Relaxed structures: FeCo15Ni4

Hydrostatic pressure was applied to FeCo15Ni4. The atoms and the lattice relaxed at each pressure.

FeCo15Ni4 (P4/mmm), spin-polarized, relaxed in PBEsol (VASP):
{"group": "P4/mmm", "cell": {"a": 3.463, "c": 17.366}, "sites": [["Co", "1c", 0.5, 0.5, 0], ["Co", "2e", 0, 0.5, 0.5], ["Co", "2h", 0.5, 0.5, 0.2007], ["Co", "2h", 0.5, 0.5, 0.4002], ["Co", "4i", 0, 0.5, 0.1018], ["Co", "4i", 0, 0.5, 0.3006], ["Fe", "1a", 0, 0, 0], ["Ni", "2g", 0, 0, 0.201], ["Ni", "2g", 0, 0, 0.4004]]}

FeCo15Ni4 (P4/mmm), at 2.5 GPa, spin-polarized, relaxed in r2SCAN (VASP):
{"group": "P4/mmm", "cell": {"a": 3.491, "c": 17.459}, "sites": [["Co", "1c", 0.5, 0.5, 0], ["Co", "2e", 0, 0.5, 0.5], ["Co", "2h", 0.5, 0.5, 0.2017], ["Co", "2h", 0.5, 0.5, 0.4003], ["Co", "4i", 0, 0.5, 0.103], ["Co", "4i", 0, 0.5, 0.3011], ["Fe", "1a", 0, 0, 0], ["Ni", "2g", 0, 0, 0.2009], ["Ni", "2g", 0, 0, 0.4007]]}

FeCo15Ni4 (P4/mmm), at 2.5 GPa, spin-polarized, relaxed in PBEsol (VASP):
{"group": "P4/mmm", "cell": {"a": 3.451, "c": 17.297}, "sites": [["Co", "1c", 0.5, 0.5, 0], ["Co", "2e", 0, 0.5, 0.5], ["Co", "2h", 0.5, 0.5, 0.2006], ["Co", "2h", 0.5, 0.5, 0.4002], ["Co", "4i", 0, 0.5, 0.1017], ["Co", "4i", 0, 0.5, 0.3006], ["Fe", "1a", 0, 0, 0], ["Ni", "2g", 0, 0, 0.2009], ["Ni", "2g", 0, 0, 0.4004]]}

FeCo15Ni4 (P4/mmm), at 5 GPa, spin-polarized, relaxed in r2SCAN (VASP):
{"group": "P4/mmm", "cell": {"a": 3.479, "c": 17.376}, "sites": [["Co", "1c", 0.5, 0.5, 0], ["Co", "2e", 0, 0.5, 0.5], ["Co", "2h", 0.5, 0.5, 0.2016], ["Co", "2h", 0.5, 0.5, 0.4003], ["Co", "4i", 0, 0.5, 0.1029], ["Co", "4i", 0, 0.5, 0.301], ["Fe", "1a", 0, 0, 0], ["Ni", "2g", 0, 0, 0.2008], ["Ni", "2g", 0, 0, 0.4007]]}

FeCo15Ni4 (P4/mmm), at 5 GPa, spin-polarized, relaxed in PBEsol (VASP):
{"group": "P4/mmm", "cell": {"a": 3.441, "c": 17.227}, "sites": [["Co", "1c", 0.5, 0.5, 0], ["Co", "2e", 0, 0.5, 0.5], ["Co", "2h", 0.5, 0.5, 0.2006], ["Co", "2h", 0.5, 0.5, 0.4002], ["Co", "4i", 0, 0.5, 0.1016], ["Co", "4i", 0, 0.5, 0.3006], ["Fe", "1a", 0, 0, 0], ["Ni", "2g", 0, 0, 0.2009], ["Ni", "2g", 0, 0, 0.4004]]}

FeCo15Ni4 (P4/mmm), at 7.5 GPa, spin-polarized, relaxed in r2SCAN (VASP):
{"group": "P4/mmm", "cell": {"a": 3.467, "c": 17.314}, "sites": [["Co", "1c", 0.5, 0.5, 0], ["Co", "2e", 0, 0.5, 0.5], ["Co", "2h", 0.5, 0.5, 0.2016], ["Co", "2h", 0.5, 0.5, 0.4003], ["Co", "4i", 0, 0.5, 0.1028], ["Co", "4i", 0, 0.5, 0.301], ["Fe", "1a", 0, 0, 0], ["Ni", "2g", 0, 0, 0.2007], ["Ni", "2g", 0, 0, 0.4007]]}

FeCo15Ni4 (P4/mmm), at 7.5 GPa, spin-polarized, relaxed in PBEsol (VASP):
{"group": "P4/mmm", "cell": {"a": 3.431, "c": 17.163}, "sites": [["Co", "1c", 0.5, 0.5, 0], ["Co", "2e", 0, 0.5, 0.5], ["Co", "2h", 0.5, 0.5, 0.2006], ["Co", "2h", 0.5, 0.5, 0.4002], ["Co", "4i", 0, 0.5, 0.1016], ["Co", "4i", 0, 0.5, 0.3006], ["Fe", "1a", 0, 0, 0], ["Ni", "2g", 0, 0, 0.2009], ["Ni", "2g", 0, 0, 0.4004]]}
